Computed properties of IrRuPt2O8 (Immm)

IrRuPt2O8 was derived from RuPtO4 (Cmmm) by replacing 50% of the Ru by Ir in an ordered pattern.

r2SCAN: meta-GGA DFT (our DFT code), gave the structure
PBEsol: plane-wave DFT (our DFT code), relaxed for itself
LDA+SOC: plane-wave DFT (VASP), at the r2SCAN geometry

Computing times, on virtual CPUs of a shared AMD EPYC server
Method | k-points | One run
r2SCAN (our DFT code) | 7×7×7 | 2.5 min on 1 CPU
PBEsol (our DFT code) | 7×7×7 | 76 s on 1 CPU
LDA+SOC (VASP) | 7×7×7 | not given
r2SCAN-L (VASP) | 7×7×7 | not given
r2SCAN (our DFT code, second run) | 7×7×7 | 97 s on 1 CPU
HSE06 (our DFT code) | 7×7×7 | 66 s on 12 CPUs
HSEsol (our DFT code) | 7×7×7 | 2 min on 12 CPUs
One run is the wall time to compute the 12-atom cell from scratch, at fixed geometry with those k-points, plus any analysis of its bands, orbitals and charges, which differs between methods.

r2SCAN tends to overstate a metal's moments. r2SCAN often misses the gap of magnetic compounds like this one. The density of states is a broadened average over interpolated bands, and can be 20% or more from the value at the Fermi level itself. The spins were started parallel, and another order may lie lower.

The crystal is orthorhombic (Immm). Its primitive cell in POSCAR format:
IrRuPt2O8
1.0
0.0106 -4.5233 3.1558
-0.0106 4.5233 3.1558
-4.5233 0.0071 -3.1558
O Ir Ru Pt
8 1 1 2
Direct
0.4451 0.25 0.1951
0.9438 0.75 0.1938
0.0549 0.25 0.8049
0.5562 0.75 0.8062
0.4991 0.1884 0.6894
0.0009 0.6903 0.6894
0.4991 0.8097 0.3106
0.0009 0.3116 0.3106
0.75 0.25 0.5
0.25 0.75 0.5
0.999 0.999 0
0.501 0.501 0

Property | r2SCAN | PBEsol | LDA+SOC
Formation energy (eV/atom) | −0.841 | n/a | n/a
Spin moment per atom (μB) | 0.23 | 0.00 | 0.01
Volume per atom (Å³) | 10.76 | n/a | n/a
Density of states within 0.4 eV of E_F (states/eV per atom) | 0.27 | 0.51 | 0.53

It has no band gap in r2SCAN.

At 0 K, r2SCAN finds no imaginary vibration at the zone centre, though PBEsol finds it unstable, with imaginary vibration at the zone centre (down to 127i cm⁻¹).